Computed properties of SnC2SiO8 (Immm)

SnC2SiO8 was derived from SnGe2SiO8 (Immm; itself made from SiO2 by substitution) by replacing Ge by C.

How was it computed?
VASP relaxed the cell in PBEsol, with PBE PAW potentials (C, O, Si, Sn_d), a 520 eV cutoff, Gaussian smearing of 0.1 eV. A copy was also relaxed with the machine-learned potential MACE-MPA-0.

Computing times, on virtual CPUs of a shared server
Method | k-points | One run
PBEsol (VASP) | 8×8×8 | 3.1 min on 2 CPUs
MACE-MPA-0 | n/a | under 1 s on 1 CPU
One run is the wall time to compute the 12-atom cell from scratch, at fixed geometry with those k-points, plus any analysis of its bands, orbitals and charges, which differs between methods.

The cell's proportions changed by 52% as it relaxed. A machine-learned potential finds that this structure, once disturbed, distorts and gains at least 533 meV per atom. The formation energy's elemental references include diamond-cubic C.

Where are the atoms?
data_SnC2SiO8
_symmetry_space_group_name_H-M 'Immm'
_symmetry_Int_Tables_number 71
_cell_length_a 4.931
_cell_length_b 6.335
_cell_length_c 7.001
_cell_angle_alpha 90
_cell_angle_beta 90
_cell_angle_gamma 90
loop_
_atom_site_label
_atom_site_fract_x
_atom_site_fract_y
_atom_site_fract_z
O1 0.241 0 0.2575
O2 0 0.2507 0
O3 0 0.1643 0.5
Si1 0 0.5 0
C1 0 0 0.3328
Sn1 0.5 0 0

What does the calculation predict?
Property | PBEsol | MACE-MPA-0
Formation energy (eV/atom) | −1.039 | −1.137
Volume per atom (Å³) | 9.11 | 11.25

It has no band gap in PBEsol, and the states at the Fermi level are mainly O p and Sn s.

What is known of its stability?
At 0 K, MACE-MPA-0 finds it unstable, with imaginary vibration at the zone centre (down to 296i cm⁻¹).